Relaxed structures: Hf3ZrBi2P2

Films of Hf3ZrBi2P2 with (11-20) faces were cut to different thicknesses. Each has the bulk's composition, and bare surfaces. The in-plane lattice was held at the bulk's, and all atoms relaxed.

The (11-20) surface of Hf3ZrBi2P2 (P3m1), 3.8 Å film, relaxed in r2SCAN:
16
Lattice="13.3907 0 0 0 6.661 0 0 0 14.8991" pbc="T T F"
Bi 4.712 2.219 5.719
Bi 11.35 2.22 5.674
P 1.264 5.552 6.504
P 8.044 5.551 6.503
Hf 9.671 0.555 7.45
Zr 2.939 3.886 7.449
Hf 6.411 3.886 7.449
Hf 9.671 3.886 7.449
Hf 13.035 3.886 7.449
Zr 2.939 0.555 7.451
Hf 6.411 0.555 7.45
Hf 13.035 0.555 7.45
P 1.264 2.221 8.395
P 8.044 2.221 8.396
Bi 4.712 5.55 9.18
Bi 11.35 5.55 9.225

The (11-20) surface of Hf3ZrBi2P2 (P3m1), 3.8 Å film, relaxed in PBEsol:
16
Lattice="13.3703 0 0 0 6.5788 0 0 0 14.8991" pbc="T T F"
Bi 4.698 2.202 5.715
Bi 11.335 2.185 5.66
P 1.266 5.481 6.519
P 8.033 5.483 6.517
Zr 2.941 0.551 7.443
Hf 6.39 0.552 7.445
Hf 9.671 3.835 7.445
Hf 13.004 3.834 7.446
Hf 9.671 0.546 7.455
Hf 13.004 0.544 7.453
Zr 2.941 3.84 7.456
Hf 6.39 3.841 7.454
P 1.266 2.191 8.38
P 8.033 2.194 8.382
Bi 4.698 5.491 9.184
Bi 11.335 5.474 9.239

The (11-20) surface of Hf3ZrBi2P2 (P3m1), 5.7 Å film, relaxed in r2SCAN:
24
Lattice="13.3907 0 0 0 6.661 0 0 0 16.7982" pbc="T T F"
Bi 11.347 1.343 6.015
Bi 4.709 3.102 6.045
P 1.266 5.53 6.493
P 8.033 5.569 6.498
Zr 2.631 1.027 6.681
Hf 9.341 3.419 6.728
Hf 6.705 1.042 6.757
Hf 13.363 3.384 6.752
Hf 9.468 0.226 8.399
Hf 13.276 0.17 8.399
P 1.319 2.189 8.399
P 8.03 2.245 8.399
Zr 2.784 4.213 8.399
Hf 6.6 4.27 8.399
Bi 11.35 4.606 8.399
Bi 4.658 6.523 8.399
Hf 6.705 1.042 10.041
Hf 13.363 3.384 10.046
Zr 2.631 1.027 10.118
Hf 9.341 3.419 10.07
P 1.266 5.53 10.306
P 8.033 5.569 10.301
Bi 11.347 1.343 10.784
Bi 4.709 3.102 10.753

The (11-20) surface of Hf3ZrBi2P2 (P3m1), 5.7 Å film, relaxed in PBEsol:
24
Lattice="13.3703 0 0 0 6.5788 0 0 0 16.7982" pbc="T T F"
Bi 11.331 1.282 6.099
Bi 4.692 3.1 6.137
P 1.265 5.463 6.488
P 8.021 5.497 6.488
Zr 2.618 1.018 6.681
Hf 6.707 1.041 6.749
Hf 9.32 3.362 6.723
Hf 13.354 3.326 6.753
Hf 13.267 0.148 8.399
Hf 9.435 0.186 8.399
P 1.334 2.169 8.399
P 8.018 2.218 8.399
Zr 2.761 4.214 8.399
Hf 6.6 4.251 8.399
Bi 11.333 4.514 8.399
Bi 4.654 6.489 8.399
Hf 6.707 1.041 10.05
Hf 13.354 3.326 10.045
Zr 2.618 1.018 10.117
Hf 9.32 3.362 10.075
P 1.265 5.463 10.31
P 8.021 5.497 10.31
Bi 11.331 1.282 10.699
Bi 4.692 3.1 10.661

The (11-20) surface of Hf3ZrBi2P2 (P3m1), 7.6 Å film, relaxed in r2SCAN:
32
Lattice="13.3907 0 0 0 6.661 0 0 0 18.6973" pbc="T T F"
Bi 11.343 1.346 6.098
Bi 4.715 3.085 6.134
P 1.265 5.528 6.375
P 8.03 5.554 6.389
Zr 2.58 1.059 6.731
Hf 6.761 1.073 6.799
Hf 0.006 3.367 6.787
Hf 9.299 3.382 6.795
Hf 9.39 0.087 8.309
Hf 13.345 0.063 8.309
Zr 2.69 4.368 8.32
Hf 6.665 4.366 8.315
Bi 11.36 4.522 8.429
Bi 4.682 6.603 8.403
P 1.299 2.215 8.551
P 8.031 2.229 8.582
P 1.299 5.545 10.146
P 8.031 5.56 10.115
Bi 11.36 1.191 10.269
Bi 4.682 3.272 10.294
Zr 2.69 1.038 10.377
Hf 6.665 1.036 10.382
Hf 9.39 3.417 10.388
Hf 13.345 3.394 10.388
Hf 0.006 0.036 11.911
Hf 9.299 0.052 11.903
Hf 6.761 4.404 11.899
Zr 2.58 4.39 11.966
P 1.265 2.197 12.322
P 8.03 2.224 12.308
Bi 11.343 4.677 12.599
Bi 4.715 6.415 12.564

The (11-20) surface of Hf3ZrBi2P2 (P3m1), 7.6 Å film, relaxed in PBEsol:
32
Lattice="13.3703 0 0 0 6.5788 0 0 0 18.6973" pbc="T T F"
Bi 11.331 1.31 6.205
Bi 4.696 3.061 6.241
P 1.266 5.463 6.38
P 8.015 5.485 6.389
Zr 2.575 1.041 6.768
Hf 6.756 1.059 6.824
Hf 0.013 3.327 6.815
Hf 9.28 3.34 6.82
Hf 9.369 0.08 8.306
Hf 13.331 0.06 8.308
Zr 2.679 4.322 8.317
Hf 6.659 4.318 8.312
Bi 4.672 6.527 8.429
Bi 11.342 4.462 8.45
P 1.304 2.189 8.566
P 8.018 2.202 8.597
P 1.304 5.478 10.131
P 8.018 5.491 10.101
Bi 11.342 1.172 10.247
Bi 4.672 3.237 10.268
Zr 2.679 1.032 10.381
Hf 6.659 1.028 10.386
Hf 13.331 3.349 10.389
Hf 9.369 3.369 10.392
Hf 0.013 0.038 11.882
Hf 9.28 0.051 11.877
Zr 2.575 4.33 11.93
Hf 6.756 4.348 11.873
P 1.266 2.174 12.318
P 8.015 2.195 12.309
Bi 11.331 4.6 12.492
Bi 4.696 6.35 12.456

The (11-20) surface of Hf3ZrBi2P2 (P3m1), 9.5 Å film, relaxed in r2SCAN:
40
Lattice="13.3907 0 0 0 6.661 0 0 0 20.5964" pbc="T T F"
Bi 11.337 1.32 6.026
Bi 4.715 3.112 6.061
P 1.253 5.53 6.4
P 8.034 5.554 6.427
Zr 2.631 1.035 6.688
Hf 6.714 1.056 6.748
Hf 13.346 3.377 6.745
Hf 9.349 3.392 6.757
Zr 2.71 4.301 8.245
Hf 9.407 0.148 8.268
Hf 13.326 0.128 8.259
Hf 6.647 4.316 8.267
P 1.306 2.212 8.432
Bi 11.36 4.546 8.425
Bi 4.681 6.575 8.395
P 8.02 2.228 8.466
Zr 2.635 1.14 10.298
Hf 6.718 1.122 10.298
Bi 11.368 1.143 10.298
Hf 0.021 3.3 10.298
Bi 4.691 3.318 10.298
Hf 9.328 3.318 10.298
P 1.278 5.556 10.298
P 8.032 5.558 10.298
P 8.02 2.228 12.131
P 1.306 2.212 12.164
Bi 11.36 4.546 12.172
Bi 4.681 6.575 12.201
Hf 9.407 0.148 12.329
Hf 13.326 0.128 12.337
Hf 6.647 4.316 12.329
Zr 2.71 4.301 12.351
Hf 6.714 1.056 13.849
Hf 9.349 3.392 13.839
Zr 2.631 1.035 13.909
Hf 13.346 3.377 13.852
P 1.253 5.53 14.197
P 8.034 5.554 14.17
Bi 4.715 3.112 14.535
Bi 11.337 1.32 14.57

The (11-20) surface of Hf3ZrBi2P2 (P3m1), 9.5 Å film, relaxed in PBEsol:
40
Lattice="13.3703 0 0 0 6.5788 0 0 0 20.5964" pbc="T T F"
Bi 11.323 1.277 6.157
Bi 4.697 3.087 6.207
P 1.256 5.463 6.419
P 8.023 5.484 6.44
Zr 2.602 1.035 6.707
Hf 6.732 1.059 6.758
Hf 9.311 3.33 6.769
Hf 13.35 3.318 6.76
Hf 9.366 0.099 8.328
Hf 13.328 0.09 8.314
Zr 2.677 4.305 8.315
Hf 6.658 4.307 8.323
Bi 11.344 4.463 8.435
Bi 4.674 6.528 8.407
P 1.314 2.189 8.462
P 8.008 2.201 8.493
Zr 2.63 1.104 10.298
Hf 6.705 1.092 10.298
Bi 11.349 1.116 10.298
Hf 0.02 3.274 10.298
Bi 4.679 3.288 10.298
Hf 9.315 3.296 10.298
P 1.282 5.487 10.298
P 8.015 5.488 10.298
P 1.314 2.189 12.135
P 8.008 2.201 12.103
Bi 11.344 4.463 12.162
Bi 4.674 6.528 12.19
Hf 9.366 0.099 12.268
Hf 13.328 0.09 12.282
Zr 2.677 4.305 12.282
Hf 6.658 4.307 12.273
Hf 6.732 1.059 13.839
Hf 9.311 3.33 13.828
Hf 13.35 3.318 13.836
Zr 2.602 1.035 13.889
P 1.256 5.463 14.178
P 8.023 5.484 14.156
Bi 11.323 1.277 14.439
Bi 4.697 3.087 14.39
